Crystal record: TaNb5As6 (P-6m2)

This crystal was derived from TaNb5N6 (P-6m2; itself made from NbN by substitution) by replacing N by As.

Method
We optimised the atoms and lattice with plane-wave r2SCAN in VASP, keeping the symmetry. We then ran LDA (GPAW) on the result. For comparison we relaxed it with PBEsol (VASP) and the machine-learned potential PET-OMAD-S.

Computing times, on virtual CPUs of a shared Intel Xeon server
Method | k-points | One run
r2SCAN (VASP) | 10×10×2 | not given
r2SCAN (GPAW) | 10×10×2 | 23 min on 8 CPUs
PBEsol (VASP) | 10×10×2 | not given
LDA (GPAW) | 10×10×2 | 3.4 min on 6 CPUs
LAK (VASP) | 10×10×2 | not given
PET-OMAD-S | n/a | under 1 s on 1 CPU
One run is the wall time to compute the 12-atom cell from scratch, at fixed geometry with those k-points, plus any analysis of its bands, orbitals and charges, which differs between methods.

The density of states is a broadened average over interpolated bands, and can be 20% or more from the value at the Fermi level itself.

Properties
Formation energy (eV/atom): r2SCAN gives −0.767, PBEsol gives −0.721, PET-OMAD-S gives −0.716
Volume per atom (Å³): r2SCAN gives 17.56, PBEsol gives 17.13, PET-OMAD-S gives 17.11
Bulk modulus (GPa): PET-OMAD-S gives 155
Density of states within 0.4 eV of E_F (states/eV per atom): r2SCAN gives 0.24, PBEsol gives 0.26, LDA gives 0.31

It has no band gap in r2SCAN, and the states at the Fermi level are mainly Nb d.

Stability
At 0 K, PET-OMAD-S finds no imaginary vibration in a supercell of 48 atoms.

Structure
data_TaNb5As6
_symmetry_space_group_name_H-M 'P-6m2'
_symmetry_Int_Tables_number 187
_cell_length_a 3.425
_cell_length_b 3.425
_cell_length_c 20.748
_cell_angle_alpha 90
_cell_angle_beta 90
_cell_angle_gamma 120
loop_
_atom_site_label
_atom_site_fract_x
_atom_site_fract_y
_atom_site_fract_z
As1 0.3333 0.6667 0.4166
As2 0.3333 0.6667 0.2498
As3 0.3333 0.6667 0.0832
Nb1 0.6667 0.3333 0.3332
Nb2 0.6667 0.3333 0.1665
Nb3 0.6667 0.3333 0.5
Ta1 0.6667 0.3333 0